Relaxed structures: LaBeSbO

One point defect at a time was put into LaBeSbO: Be-on-Sb antisite; La vacancy; Be interstitial. The perfect cell has 32 atoms. Its lattice was held, and the atoms relaxed.

A neutral Be-on-Sb antisite in LaBeSbO (P4/nmm), 32-atom cell, spin-polarized, relaxed in PBE (VASP):
{"group": "I4mm", "cell": {"a": 8.239, "c": 18.859}, "sites": [["Be", "2a", 0, 0, 0.3205], ["Be", "8d", 0, 0.2213, 0.2618], ["Be", "8d", 0, 0.2509, 0.7491], ["La", "2a", 0, 0, 0.0615], ["La", "2a", 0, 0, 0.5616], ["La", "4b", 0, 0.5, 0.0612], ["La", "8c", 0.2498, 0.2498, 0.9323], ["O", "8d", 0, 0.2474, 0.4973], ["O", "8d", 0, 0.2504, 0.9978], ["Sb", "2a", 0, 0, 0.8278], ["Sb", "4b", 0, 0.5, 0.3277], ["Sb", "8c", 0.2447, 0.2447, 0.1745]]}

A neutral La vacancy in LaBeSbO (P4/nmm), 32-atom cell, spin-polarized, relaxed in PBE (VASP):
{"group": "I4mm", "cell": {"a": 8.239, "c": 18.859}, "sites": [["Be", "8d", 0, 0.2452, 0.0015], ["Be", "8d", 0, 0.2476, 0.5006], ["La", "2a", 0, 0, 0.1835], ["La", "4b", 0, 0.5, 0.1878], ["La", "8c", 0.2463, 0.2463, 0.807], ["O", "8d", 0, 0.2441, 0.2453], ["O", "8d", 0, 0.275, 0.7575], ["Sb", "2a", 0, 0, 0.4205], ["Sb", "2a", 0, 0, 0.9207], ["Sb", "4b", 0, 0.5, 0.4238], ["Sb", "8c", 0.2465, 0.2465, 0.5795]]}

A neutral Be interstitial in LaBeSbO (P4/nmm), 32-atom cell, relaxed in PBE (VASP):
33
Lattice="0 8.2393 0 -8.2393 0 0 4.1196 -4.1196 9.4294" pbc="T T T"
La -6.18 -0.091 1.12
La -2.06 -0.072 1.153
La -6.18 4.08 1.156
La -2.06 4.075 1.153
Sb -4.083 5.986 3.176
Sb -0.037 5.986 3.176
Sb -4.14 2.017 3.276
Sb 0.02 2.017 3.276
Be -6.18 0.757 3.898
Be -6.18 -1.269 4.014
Be -4.153 -0.212 4.586
Be 0.033 -0.212 4.586
Be -2.06 6.16 4.692
Be -2.06 2.042 4.797
Be -4.169 4.06 4.802
Be 0.049 4.06 4.802
Be 2.06 2.402 5.064
Sb -2.06 -0.046 6.151
Sb 2.06 -0.015 6.226
Sb -2.06 4.115 6.222
Sb 2.06 4.31 6.315
La -4.107 -2.094 8.199
La -0.013 -2.094 8.199
La -4.133 2.025 8.163
La 0.013 2.025 8.163
O -2.06 1.975 9.349
O -2.06 -2.089 9.403
O 2.06 -2.097 9.423
O -4.129 -0.045 9.384
O 0.009 -0.045 9.384
O 2.06 2 9.386
O 0.018 4.068 9.389
O 4.101 4.068 9.389
